Relaxed structures: ZrTiN2

The amount of Hf in ZrTiN2 was varied, by putting it in place of one Zr atom (site 2 of 2) in cells of 36 and 24 atoms. In each cell the atoms and the lattice relaxed.

Hf substituting for Zr (site 2 of 2) in ZrTiN2 (C2/m), 11.1% Hf, relaxed in PBEsol (VASP):
{"group": "C2/m", "cell": {"a": 10.324, "b": 9.339, "c": 8.753, "beta": 115.16}, "sites": [["Hf", "2b", 0, 0.5, 0], ["N", "4i", 0.0078, 0.5, 0.2565], ["N", "4i", 0.1584, 0, 0.0733], ["N", "4i", 0.1757, 0, 0.594], ["N", "8j", 0.0006, 0.1676, 0.7566], ["N", "8j", 0.1651, 0.3349, 0.0885], ["N", "8j", 0.1659, 0.3329, 0.5765], ["Ti", "2d", 0, 0.5, 0.5], ["Ti", "4g", 0, 0.1612, 0], ["Ti", "4i", 0.1652, 0, 0.8329], ["Ti", "8j", 0.1668, 0.3368, 0.3339], ["Zr", "4h", 0, 0.1665, 0.5], ["Zr", "4i", 0.1665, 0, 0.3333], ["Zr", "8j", 0.1676, 0.3327, 0.8332]]}

Hf substituting for Zr (site 2 of 2) in ZrTiN2 (C2/m), 16.7% Hf, relaxed in PBEsol (VASP):
{"group": "C2/m", "cell": {"a": 5.372, "b": 9.336, "c": 10.306, "beta": 100.3}, "sites": [["Hf", "2a", 0, 0, 0], ["N", "4i", 0.1099, 0, 0.3783], ["N", "4i", 0.1151, 0.5, 0.8799], ["N", "8j", 0.1328, 0.1651, 0.879], ["N", "8j", 0.1348, 0.3327, 0.3777], ["Ti", "4g", 0, 0.3378, 0], ["Ti", "4h", 0, 0.1632, 0.5], ["Ti", "4i", 0.2495, 0.5, 0.2504], ["Zr", "2d", 0, 0.5, 0.5], ["Zr", "8j", 0.2493, 0.3327, 0.7503]]}
